Trigonal Li2CoNiO4 from first principles

This crystal was modelled from Na2CoNiO4 (P-3m1; itself made from NaCoO2 by substitution) by replacing Na by Li.

VASP relaxed the cell in PBE, with PBE PAW potentials (Li_sv, O, Co, Ni), a 520 eV cutoff, Gaussian smearing of 0.1 eV. A copy was also relaxed with the machine-learned potential SevenNet-0.

Computing times, on virtual CPUs of a shared server
Method | k-points | One run
PBE (VASP) | 15×15×4 | 90 s on 6 CPUs
SevenNet-0 | n/a | under 1 s on 1 CPU
One run is the wall time to compute the 8-atom cell from scratch, at fixed geometry with those k-points, plus any analysis of its bands, orbitals and charges, which differs between methods.

A machine-learned potential finds that this structure, once disturbed, distorts and gains at least 30 meV per atom. The density of states is a broadened average over interpolated bands, and can be 20% or more from the value at the Fermi level itself. PBE often misses the gap of magnetic compounds like this one. The spins were started parallel, and another order may lie lower.

The crystal is trigonal, P-3m1 (No. 164), with a = 2.863 Å, c = 9.707 Å. Its sites are O 2d (1/3, 2/3, 0.390), 2d (1/3, 2/3, 0.104); Li 2d (2/3, 1/3, 0.249); Co 1a (0, 0, 0); Ni 1b (0, 0, 1/2).

Property | Method and value
Formation energy (eV/atom) | PBE gives −1.363
Spin moment per atom (μB) | PBE gives 0.13
Volume per atom (Å³) | PBE gives 8.61, SevenNet-0 gives 8.79
Density of states at E_F (states/eV per atom) | PBE gives 0.49

It has no band gap in PBE, and the states at the Fermi level are mainly Ni d, O p and Co d.

At 0 K, SevenNet-0 finds it unstable, with imaginary vibration at the zone centre (down to 87i cm⁻¹).